Relaxed structures: LaScS3

Biaxial strain was applied to LaScS3 in the (010) plane. Positive strain is tensile. Indices refer to the conventional cell of the ordered crystal (Pnma). The atoms and the rest of the lattice relaxed, so that the only stress is the imposed one.

LaScS3 (Pnma), relaxed in PBEsol (VASP):
{"group": "Pnma", "cell": {"a": 7.158, "b": 9.513, "c": 6.457}, "sites": [["La", "4c", 0.0978, 0.75, 0.9644], ["S", "4c", 0.0301, 0.25, 0.618], ["S", "8d", 0.1879, 0.0577, 0.1779], ["Sc", "4b", 0, 0, 0.5]]}

LaScS3 (Pnma), -0.75% biaxial strain in the (010) plane, relaxed in PBEsol (VASP):
{"group": "Pnma", "cell": {"a": 7.105, "b": 9.571, "c": 6.409}, "sites": [["La", "4c", 0.0983, 0.75, 0.9629], ["S", "4c", 0.0276, 0.25, 0.6158], ["S", "8d", 0.1872, 0.0576, 0.1764], ["Sc", "4b", 0, 0, 0.5]]}

LaScS3 (Pnma), -1.5% biaxial strain in the (010) plane, relaxed in PBEsol (VASP):
{"group": "Pnma", "cell": {"a": 7.051, "b": 9.631, "c": 6.36}, "sites": [["La", "4c", 0.0988, 0.75, 0.9613], ["S", "4c", 0.025, 0.25, 0.6137], ["S", "8d", 0.1863, 0.0573, 0.1748], ["Sc", "4b", 0, 0, 0.5]]}

LaScS3 (Pnma), -2.25% biaxial strain in the (010) plane, relaxed in PBEsol (VASP):
{"group": "Pnma", "cell": {"a": 6.997, "b": 9.695, "c": 6.312}, "sites": [["La", "4c", 0.0994, 0.75, 0.9596], ["S", "4c", 0.0224, 0.25, 0.6115], ["S", "8d", 0.1853, 0.0571, 0.1731], ["Sc", "4b", 0, 0, 0.5]]}

LaScS3 (Pnma), -2.25% biaxial strain in the (010) plane, other dimensions held, relaxed in PBEsol (VASP):
{"group": "Pnma", "cell": {"a": 6.997, "b": 9.513, "c": 6.312}, "sites": [["La", "4c", 0.1001, 0.75, 0.9611], ["S", "4c", 0.0231, 0.25, 0.614], ["S", "8d", 0.1853, 0.0563, 0.1726], ["Sc", "4b", 0, 0, 0.5]]}
